Relaxed structures: Pt4NiSi5

The amount of Al in Pt4NiSi5 was varied, by putting it in place of one Si atom (site 2 of 5) in cells of 30 and 10 atoms. In each cell the atoms and the lattice relaxed.

Pt4NiSi5 (P3m1), relaxed in optB88-vdW (VASP):
{"group": "P3m1", "cell": {"a": 3.799, "c": 12.962}, "sites": [["Ni", "1a", 0, 0, 0.0387], ["Pt", "1a", 0, 0, 0.6342], ["Pt", "1a", 0, 0, 0.846], ["Pt", "1b", "1/3", "2/3", 0.1566], ["Pt", "1b", "1/3", "2/3", 0.3701], ["Si", "1a", 0, 0, 0.4406], ["Si", "1b", "1/3", "2/3", 0.5611], ["Si", "1b", "1/3", "2/3", 0.9649], ["Si", "1c", "2/3", "1/3", 0.2299], ["Si", "1c", "2/3", "1/3", 0.7579]]}

Pt4NiSi5 (P3m1), relaxed in LAK (VASP):
{"group": "P3m1", "cell": {"a": 3.79, "c": 12.927}, "sites": [["Ni", "1a", 0, 0, 0.0384], ["Pt", "1a", 0, 0, 0.6331], ["Pt", "1a", 0, 0, 0.8454], ["Pt", "1b", "1/3", "2/3", 0.1571], ["Pt", "1b", "1/3", "2/3", 0.3726], ["Si", "1a", 0, 0, 0.444], ["Si", "1b", "1/3", "2/3", 0.5603], ["Si", "1b", "1/3", "2/3", 0.9646], ["Si", "1c", "2/3", "1/3", 0.2279], ["Si", "1c", "2/3", "1/3", 0.7568]]}

Al substituting for Si (site 2 of 5) in Pt4NiSi5 (P3m1), 6.67% Al, relaxed in PBE (GPAW):
{"group": "P31m", "cell": {"a": 6.554, "c": 12.981}, "sites": [["Al", "1a", 0, 0, 0.4344], ["Ni", "1a", 0, 0, 0.0393], ["Ni", "2b", "1/3", "2/3", 0.0382], ["Pt", "1a", 0, 0, 0.6372], ["Pt", "1a", 0, 0, 0.8472], ["Pt", "2b", "1/3", "2/3", 0.6365], ["Pt", "2b", "1/3", "2/3", 0.8462], ["Pt", "3c", 0, 0.3347, 0.1564], ["Pt", "3c", 0, 0.3507, 0.3679], ["Si", "2b", "1/3", "2/3", 0.4466], ["Si", "3c", 0, 0.3304, 0.5601], ["Si", "3c", 0, 0.333, 0.9642], ["Si", "3c", 0, 0.6667, 0.7551], ["Si", "3c", 0, 0.6696, 0.2319]]}

Al substituting for Si (site 2 of 5) in Pt4NiSi5 (P3m1), 6.67% Al, relaxed in optB88-vdW (VASP):
{"group": "P31m", "cell": {"a": 6.573, "c": 13.001}, "sites": [["Al", "1a", 0, 0, 0.4345], ["Ni", "1a", 0, 0, 0.0393], ["Ni", "2b", "1/3", "2/3", 0.038], ["Pt", "1a", 0, 0, 0.6362], ["Pt", "1a", 0, 0, 0.8473], ["Pt", "2b", "1/3", "2/3", 0.6348], ["Pt", "2b", "1/3", "2/3", 0.846], ["Pt", "3c", 0, 0.3344, 0.1564], ["Pt", "3c", 0, 0.3486, 0.3693], ["Si", "2b", "1/3", "2/3", 0.4449], ["Si", "3c", 0, 0.3301, 0.5611], ["Si", "3c", 0, 0.333, 0.9649], ["Si", "3c", 0, 0.6667, 0.7571], ["Si", "3c", 0, 0.669, 0.2297]]}

Al substituting for Si (site 2 of 5) in Pt4NiSi5 (P3m1), 20% Al, relaxed in PBE (GPAW):
10
Lattice="1.886 -3.2666 0 1.886 3.2666 0 0 0 13.0893" pbc="T T T"
Ni 0 0 0.498
Pt 1.886 1.089 2.032
Si 1.886 -1.089 3.064
Pt 1.886 1.089 4.763
Al 0 0 5.808
Si 1.886 1.089 7.324
Pt 0 0 8.37
Si 1.886 -1.089 9.875
Pt 0 0 11.091
Si 1.886 1.089 12.62

Al substituting for Si (site 2 of 5) in Pt4NiSi5 (P3m1), 20% Al, relaxed in optB88-vdW (VASP):
10
Lattice="1.8905 -3.2745 0 1.8905 3.2745 0 0 0 13.1062" pbc="T T T"
Ni 0 0 0.498
Pt 1.891 1.091 2.038
Si 1.891 -1.091 3.039
Pt 1.891 1.091 4.793
Al 0 0 5.803
Si 1.891 1.091 7.337
Pt 0 0 8.361
Si 1.891 -1.091 9.914
Pt 0 0 11.103
Si 1.891 1.091 12.646

Al substituting for Si (site 2 of 5) in Pt4NiSi5 (P3m1), 20% Al, relaxed in LAK (VASP):
10
Lattice="1.8883 -3.2706 0 1.8883 3.2706 0 0 0 13.0625" pbc="T T T"
Ni 0 0 0.496
Pt 1.888 1.09 2.039
Si 1.888 -1.09 3.01
Pt 1.888 1.09 4.801
Al 0 0 5.815
Si 1.888 1.09 7.304
Pt 0 0 8.325
Si 1.888 -1.09 9.863
Pt 0 0 11.061
Si 1.888 1.09 12.599
